Relaxed structures: AlP

The amount of Br in AlP was varied, by putting it in place of one P atom in cells of 54, 32 and 16 atoms. In each cell the atoms and the lattice relaxed.

AlP (F-43m), relaxed in BEEF-vdW (VASP):
{"group": "F-43m", "cell": {"a": 5.504}, "sites": [["Al", "4a", 0, 0, 0], ["P", "4c", 0.25, 0.25, 0.25]]}

AlP (F-43m), relaxed in HISS (our DFT code):
{"group": "F-43m", "cell": {"a": 5.458}, "sites": [["Al", "4a", 0, 0, 0], ["P", "4c", 0.25, 0.25, 0.25]]}

Br substituting for P in AlP (F-43m), 3.7% Br, relaxed in r2SCAN (our DFT code):
{"group": "F-43m", "cell": {"a": 16.469}, "sites": [["Al", "4a", 0, 0, 0], ["Al", "16e", 0.1544, 0.1544, 0.6544], ["Al", "16e", 0.1667, 0.1667, 0.3333], ["Al", "24f", 0, 0, 0.3341], ["Al", "48h", 0.0009, 0.1667, 0.1667], ["Br", "4d", 0.25, 0.25, 0.75], ["P", "16e", 0.0833, 0.0833, 0.0833], ["P", "16e", 0.0834, 0.0834, 0.4166], ["P", "24g", 0.0835, 0.25, 0.25], ["P", "48h", 0.0823, 0.0823, 0.7514]]}

Br substituting for P in AlP (F-43m), 3.7% Br, relaxed in PBEsol (VASP):
{"group": "F-43m", "cell": {"a": 16.444}, "sites": [["Al", "4a", 0, 0, 0], ["Al", "16e", 0.1547, 0.1547, 0.6547], ["Al", "16e", 0.1666, 0.1666, 0.3334], ["Al", "24f", 0, 0, 0.3342], ["Al", "48h", 0.001, 0.1667, 0.1667], ["Br", "4d", 0.25, 0.25, 0.75], ["P", "16e", 0.0832, 0.0832, 0.0832], ["P", "16e", 0.0834, 0.0834, 0.4166], ["P", "24g", 0.0836, 0.25, 0.25], ["P", "48h", 0.0822, 0.0822, 0.7516]]}

Br substituting for P in AlP (F-43m), 3.7% Br, relaxed in BEEF-vdW (VASP):
{"group": "F-43m", "cell": {"a": 16.548}, "sites": [["Al", "4a", 0, 0, 0], ["Al", "16e", 0.1541, 0.1541, 0.6541], ["Al", "16e", 0.1666, 0.1666, 0.3334], ["Al", "24f", 0, 0, 0.3342], ["Al", "48h", 0.0009, 0.1667, 0.1667], ["Br", "4d", 0.25, 0.25, 0.75], ["P", "16e", 0.0833, 0.0833, 0.0833], ["P", "16e", 0.0834, 0.0834, 0.4166], ["P", "24g", 0.0836, 0.25, 0.25], ["P", "48h", 0.0822, 0.0822, 0.7514]]}

Br substituting for P in AlP (F-43m), 3.7% Br, relaxed in r2SCAN+D3(BJ) (our DFT code):
{"group": "F-43m", "cell": {"a": 16.4}, "sites": [["Al", "4a", 0, 0, 0], ["Al", "16e", 0.1546, 0.1546, 0.6546], ["Al", "16e", 0.1667, 0.1667, 0.3333], ["Al", "24f", 0, 0, 0.3341], ["Al", "48h", 0.0009, "1/6", "1/6"], ["Br", "4d", 0.25, 0.25, 0.75], ["P", "16e", 0.0832, 0.0832, 0.0832], ["P", "16e", 0.0834, 0.0834, 0.4166], ["P", "24g", 0.0835, 0.25, 0.25], ["P", "48h", 0.0823, 0.0823, 0.7515]]}

Br substituting for P in AlP (F-43m), 3.7% Br, relaxed in HSE06 (our DFT code):
{"group": "F-43m", "cell": {"a": 16.463}, "sites": [["Al", "4a", 0, 0, 0], ["Al", "16e", 0.1549, 0.1549, 0.6549], ["Al", "16e", 0.1666, 0.1666, 0.3334], ["Al", "24f", 0, 0, 0.3342], ["Al", "48h", 0.0009, 0.1667, 0.1667], ["Br", "4d", 0.25, 0.25, 0.75], ["P", "16e", 0.0833, 0.0833, 0.0833], ["P", "16e", 0.0834, 0.0834, 0.4166], ["P", "24g", 0.0836, 0.25, 0.25], ["P", "48h", 0.0822, 0.0822, 0.7513]]}

Br substituting for P in AlP (F-43m), 3.7% Br, relaxed in HISS (our DFT code):
{"group": "F-43m", "cell": {"a": 16.407}, "sites": [["Al", "4a", 0, 0, 0], ["Al", "16e", 0.155, 0.155, 0.655], ["Al", "16e", 0.1666, 0.1666, 0.3334], ["Al", "24f", 0, 0, 0.3341], ["Al", "48h", 0.0008, 0.1667, 0.1667], ["Br", "4d", 0.25, 0.25, 0.75], ["P", "16e", 0.0833, 0.0833, 0.0833], ["P", "16e", 0.0834, 0.0834, 0.4166], ["P", "24g", 0.0835, 0.25, 0.25], ["P", "48h", 0.0823, 0.0823, 0.7513]]}

Br substituting for P in AlP (F-43m), 3.7% Br, relaxed in LDA (CP2K):
{"group": "F-43m", "cell": {"a": 16.317}, "sites": [["Al", "4a", 0, 0, 0], ["Al", "16e", 0.1546, 0.1546, 0.6546], ["Al", "16e", 0.1666, 0.1666, 0.3334], ["Al", "24f", 0, 0, 0.3342], ["Al", "48h", 0.001, 0.1667, 0.1667], ["Br", "4d", 0.25, 0.25, 0.75], ["P", "16e", 0.0832, 0.0832, 0.0832], ["P", "16e", 0.0834, 0.0834, 0.4166], ["P", "24g", 0.0836, 0.25, 0.25], ["P", "48h", 0.0822, 0.0822, 0.7516]]}

Br substituting for P in AlP (F-43m), 6.25% Br, spin-polarized, relaxed in r2SCAN (our DFT code):
{"group": "I-43m", "cell": {"a": 11.001}, "sites": [["Al", "8c", 0.1458, 0.1458, 0.8542], ["Al", "24g", 0.1239, 0.3751, 0.6249], ["Br", "2a", 0, 0, 0], ["P", "6b", 0, 0, 0.5], ["P", "24g", 0.0027, 0.2518, 0.2518]]}

Br substituting for P in AlP (F-43m), 6.25% Br, spin-polarized, relaxed in PBEsol (VASP):
{"group": "I-43m", "cell": {"a": 10.98}, "sites": [["Al", "8c", 0.145, 0.145, 0.855], ["Al", "24g", 0.1236, 0.375, 0.625], ["Br", "2a", 0, 0, 0], ["P", "6b", 0, 0, 0.5], ["P", "24g", 0.0032, 0.2519, 0.2519]]}

Br substituting for P in AlP (F-43m), 6.25% Br, spin-polarized, relaxed in BEEF-vdW (VASP):
{"group": "I-43m", "cell": {"a": 11.055}, "sites": [["Al", "8c", 0.1466, 0.1466, 0.8534], ["Al", "24g", 0.124, 0.3752, 0.6248], ["Br", "2a", 0, 0, 0], ["P", "6b", 0, 0, 0.5], ["P", "24g", 0.0028, 0.2521, 0.2521]]}

Br substituting for P in AlP (F-43m), 6.25% Br, spin-polarized, relaxed in r2SCAN+D3(BJ) (our DFT code):
{"group": "I-43m", "cell": {"a": 10.954}, "sites": [["Al", "8c", 0.1455, 0.1455, 0.8545], ["Al", "24g", 0.1238, 0.375, 0.625], ["Br", "2a", 0, 0, 0], ["P", "6b", 0, 0, 0.5], ["P", "24g", 0.0029, 0.2517, 0.2517]]}

Br substituting for P in AlP (F-43m), 6.25% Br, spin-polarized, relaxed in LDA (CP2K):
{"group": "I-43m", "cell": {"a": 10.896}, "sites": [["Al", "8c", 0.145, 0.145, 0.855], ["Al", "24g", 0.1235, 0.3751, 0.6249], ["Br", "2a", 0, 0, 0], ["P", "6b", 0, 0, 0.5], ["P", "24g", 0.0031, 0.2518, 0.2518]]}

Br substituting for P in AlP (F-43m), 12.5% Br, relaxed in r2SCAN (our DFT code):
{"group": "R3m", "cell": {"a": 7.866, "c": 19.148}, "sites": [["Al", "3a", 0, 0, 0.001], ["Al", "3a", 0, 0, 0.5098], ["Al", "9b", 0.001, 0.5005, 0.5028], ["Al", "9b", 0.2168, 0.4336, 0.3237], ["Br", "3a", 0, 0, 0.3797], ["P", "3a", 0, 0, 0.8766], ["P", "9b", 0.004, 0.502, 0.8739], ["P", "9b", 0.173, 0.3459, 0.7132]]}

Br substituting for P in AlP (F-43m), 12.5% Br, relaxed in PBEsol (VASP):
{"group": "R3m", "cell": {"a": 7.845, "c": 19.115}, "sites": [["Al", "3a", 0, 0, 0.0008], ["Al", "3a", 0, 0, 0.5091], ["Al", "9b", 0.0009, 0.5005, 0.503], ["Al", "9b", 0.2155, 0.431, 0.3242], ["Br", "3a", 0, 0, 0.3778], ["P", "3a", 0, 0, 0.8765], ["P", "9b", 0.0038, 0.5019, 0.8738], ["P", "9b", 0.1733, 0.3467, 0.7135]]}

Br substituting for P in AlP (F-43m), 12.5% Br, relaxed in BEEF-vdW (VASP):
{"group": "R3m", "cell": {"a": 7.904, "c": 19.25}, "sites": [["Al", "3a", 0, 0, 0.001], ["Al", "3a", 0, 0, 0.51], ["Al", "9b", 0.0011, 0.5006, 0.5028], ["Al", "9b", 0.217, 0.4339, 0.3237], ["Br", "3a", 0, 0, 0.3792], ["P", "3a", 0, 0, 0.8766], ["P", "9b", 0.0039, 0.502, 0.8739], ["P", "9b", 0.173, 0.346, 0.7133]]}

Br substituting for P in AlP (F-43m), 12.5% Br, relaxed in r2SCAN+D3(BJ) (our DFT code):
{"group": "R3m", "cell": {"a": 7.83, "c": 19.062}, "sites": [["Al", "3a", 0, 0, 0.0009], ["Al", "3a", 0, 0, 0.5097], ["Al", "9b", 0.001, 0.5005, 0.5029], ["Al", "9b", 0.2163, 0.4326, 0.3239], ["Br", "3a", 0, 0, 0.3789], ["P", "3a", 0, 0, 0.8765], ["P", "9b", 0.0041, 0.5021, 0.8739], ["P", "9b", 0.1731, 0.3462, 0.7133]]}

Br substituting for P in AlP (F-43m), 12.5% Br, relaxed in HSE06 (our DFT code):
{"group": "R3m", "cell": {"a": 7.862, "c": 19.15}, "sites": [["Al", "3a", 0, 0, 0.001], ["Al", "3a", 0, 0, 0.5086], ["Al", "9b", 0.001, 0.5005, 0.5029], ["Al", "9b", 0.2169, 0.4337, 0.3239], ["Br", "3a", 0, 0, 0.3793], ["P", "3a", 0, 0, 0.8767], ["P", "9b", 0.0033, 0.5017, 0.8739], ["P", "9b", 0.1731, 0.3461, 0.7134]]}

Br substituting for P in AlP (F-43m), 12.5% Br, relaxed in HISS (our DFT code):
{"group": "R3m", "cell": {"a": 7.833, "c": 19.08}, "sites": [["Al", "3a", 0, 0, 0.0011], ["Al", "3a", 0, 0, 0.5086], ["Al", "9b", 0.001, 0.5005, 0.503], ["Al", "9b", 0.2169, 0.4337, 0.3239], ["Br", "3a", 0, 0, 0.3793], ["P", "3a", 0, 0, 0.8767], ["P", "9b", 0.0032, 0.5016, 0.8739], ["P", "9b", 0.173, 0.3459, 0.7133]]}

Br substituting for P in AlP (F-43m), 12.5% Br, relaxed in LDA (CP2K):
{"group": "R3m", "cell": {"a": 7.781, "c": 18.964}, "sites": [["Al", "3a", 0, 0, 0.0009], ["Al", "3a", 0, 0, 0.5093], ["Al", "9b", 0.0009, 0.5004, 0.503], ["Al", "9b", 0.2154, 0.4308, 0.3243], ["Br", "3a", 0, 0, 0.3772], ["P", "3a", 0, 0, 0.8766], ["P", "9b", 0.0036, 0.5018, 0.8739], ["P", "9b", 0.1732, 0.3464, 0.7135]]}
